Relaxed structures: Nb2Rh3Ni3

One point defect at a time was put into Nb2Rh3Ni3: Rh-on-Ni antisite (next to 4 Nb, 4 Ni and 4 Rh); Ni-on-Rh antisite (site 1 of 3). The perfect cell has 32 atoms. Its lattice was held, and the atoms relaxed.

Nb2Rh3Ni3 (Pmmm), relaxed in r2SCAN:
{"group": "Pmmm", "cell": {"a": 3.792, "b": 3.803, "c": 7.39}, "sites": [["Nb", "2q", 0, 0, 0.2475], ["Ni", "1e", 0, 0.5, 0], ["Ni", "2t", 0.5, 0.5, 0.2465], ["Rh", "1b", 0.5, 0, 0], ["Rh", "1d", 0.5, 0, 0.5], ["Rh", "1g", 0, 0.5, 0.5]]}

Nb2Rh3Ni3 (Pmmm), relaxed in PBEsol:
{"group": "Pmmm", "cell": {"a": 3.772, "b": 3.781, "c": 7.368}, "sites": [["Nb", "2q", 0, 0, 0.2474], ["Ni", "1e", 0, 0.5, 0], ["Ni", "2t", 0.5, 0.5, 0.2467], ["Rh", "1b", 0.5, 0, 0], ["Rh", "1d", 0.5, 0, 0.5], ["Rh", "1g", 0, 0.5, 0.5]]}

Nb2Rh3Ni3 (Pmmm), relaxed in r2SCAN+rVV10:
{"group": "Pmmm", "cell": {"a": 3.781, "b": 3.791, "c": 7.371}, "sites": [["Nb", "2r", 0, 0.5, 0.2474], ["Ni", "1a", 0, 0, 0], ["Ni", "2s", 0.5, 0, 0.2465], ["Rh", "1c", 0, 0, 0.5], ["Rh", "1f", 0.5, 0.5, 0], ["Rh", "1h", 0.5, 0.5, 0.5]]}

A neutral Rh-on-Ni antisite (next to 4 Nb, 4 Ni and 4 Rh) in Nb2Rh3Ni3 (Pmmm), 32-atom cell, relaxed in r2SCAN:
{"group": "Fmmm", "cell": {"a": 7.607, "b": 14.78, "c": 15.17}, "sites": [["Nb", "16k", 0.25, 0.1236, 0.25], ["Nb", "16o", 0.2471, 0.1245, 0.5], ["Ni", "4b", 0, 0, 0.5], ["Ni", "8i", 0, 0, 0.2489], ["Ni", "16m", 0, 0.1237, 0.1261], ["Ni", "16m", 0, 0.1238, 0.3748], ["Rh", "4a", 0, 0, 0], ["Rh", "8c", 0, 0.25, 0.25], ["Rh", "8h", 0, 0.249, 0], ["Rh", "16j", 0.25, 0.25, 0.125], ["Rh", "16n", 0.2458, 0, 0.373]]}

A neutral Rh-on-Ni antisite (next to 4 Nb, 4 Ni and 4 Rh) in Nb2Rh3Ni3 (Pmmm), 32-atom cell, relaxed in PBEsol:
{"group": "Fmmm", "cell": {"a": 7.563, "b": 14.736, "c": 15.086}, "sites": [["Nb", "16k", 0.25, 0.1235, 0.25], ["Nb", "16o", 0.2472, 0.1245, 0.5], ["Ni", "4b", 0, 0, 0.5], ["Ni", "8i", 0, 0, 0.2489], ["Ni", "16m", 0, 0.1238, 0.126], ["Ni", "16m", 0, 0.124, 0.3747], ["Rh", "4a", 0, 0, 0], ["Rh", "8c", 0, 0.25, 0.25], ["Rh", "8h", 0, 0.249, 0], ["Rh", "16j", 0.25, 0.25, 0.1251], ["Rh", "16n", 0.2459, 0, 0.3732]]}

A neutral Rh-on-Ni antisite (next to 4 Nb, 4 Ni and 4 Rh) in Nb2Rh3Ni3 (Pmmm), 32-atom cell, relaxed in r2SCAN+rVV10:
{"group": "Fmmm", "cell": {"a": 7.582, "b": 14.742, "c": 15.124}, "sites": [["Nb", "16k", 0.25, 0.1236, 0.25], ["Nb", "16o", 0.247, 0.1245, 0.5], ["Ni", "4b", 0, 0, 0.5], ["Ni", "8i", 0, 0, 0.2489], ["Ni", "16m", 0, 0.1237, 0.1261], ["Ni", "16m", 0, 0.1238, 0.3747], ["Rh", "4a", 0, 0, 0], ["Rh", "8c", 0, 0.25, 0.25], ["Rh", "8h", 0, 0.2489, 0], ["Rh", "16j", 0.25, 0.25, 0.125], ["Rh", "16n", 0.2458, 0, 0.373]]}

A neutral Ni-on-Rh antisite (site 1 of 3) in Nb2Rh3Ni3 (Pmmm), 32-atom cell, relaxed in r2SCAN:
{"group": "Fmmm", "cell": {"a": 7.607, "b": 14.78, "c": 15.17}, "sites": [["Nb", "16m", 0, 0.1231, 0.1241], ["Nb", "16m", 0, 0.1238, 0.375], ["Ni", "4a", 0, 0, 0], ["Ni", "16k", 0.25, 0.1231, 0.25], ["Ni", "16n", 0.2461, 0, 0.1238], ["Ni", "16o", 0.2449, 0.1215, 0], ["Rh", "4b", 0, 0, 0.5], ["Rh", "8c", 0, 0.25, 0.25], ["Rh", "8h", 0, 0.2492, 0.5], ["Rh", "8i", 0, 0, 0.2506], ["Rh", "16j", 0.25, 0.25, 0.1246]]}

A neutral Ni-on-Rh antisite (site 1 of 3) in Nb2Rh3Ni3 (Pmmm), 32-atom cell, relaxed in PBEsol:
{"group": "Fmmm", "cell": {"a": 7.563, "b": 14.736, "c": 15.086}, "sites": [["Nb", "16m", 0, 0.1231, 0.1241], ["Nb", "16m", 0, 0.1237, 0.375], ["Ni", "4a", 0, 0, 0], ["Ni", "16k", 0.25, 0.1232, 0.25], ["Ni", "16n", 0.2465, 0, 0.1239], ["Ni", "16o", 0.2454, 0.1217, 0], ["Rh", "4b", 0, 0, 0.5], ["Rh", "8c", 0, 0.25, 0.25], ["Rh", "8h", 0, 0.2494, 0.5], ["Rh", "8i", 0, 0, 0.2505], ["Rh", "16j", 0.25, 0.25, 0.1246]]}

A neutral Ni-on-Rh antisite (site 1 of 3) in Nb2Rh3Ni3 (Pmmm), 32-atom cell, relaxed in r2SCAN+rVV10:
{"group": "Fmmm", "cell": {"a": 7.582, "b": 14.742, "c": 15.124}, "sites": [["Nb", "16m", 0, 0.1231, 0.124], ["Nb", "16m", 0, 0.1237, 0.375], ["Ni", "4a", 0, 0, 0], ["Ni", "16k", 0.25, 0.1231, 0.25], ["Ni", "16n", 0.2462, 0, 0.1238], ["Ni", "16o", 0.245, 0.1215, 0], ["Rh", "4b", 0, 0, 0.5], ["Rh", "8c", 0, 0.25, 0.25], ["Rh", "8h", 0, 0.2492, 0.5], ["Rh", "8i", 0, 0, 0.2506], ["Rh", "16j", 0.25, 0.25, 0.1246]]}
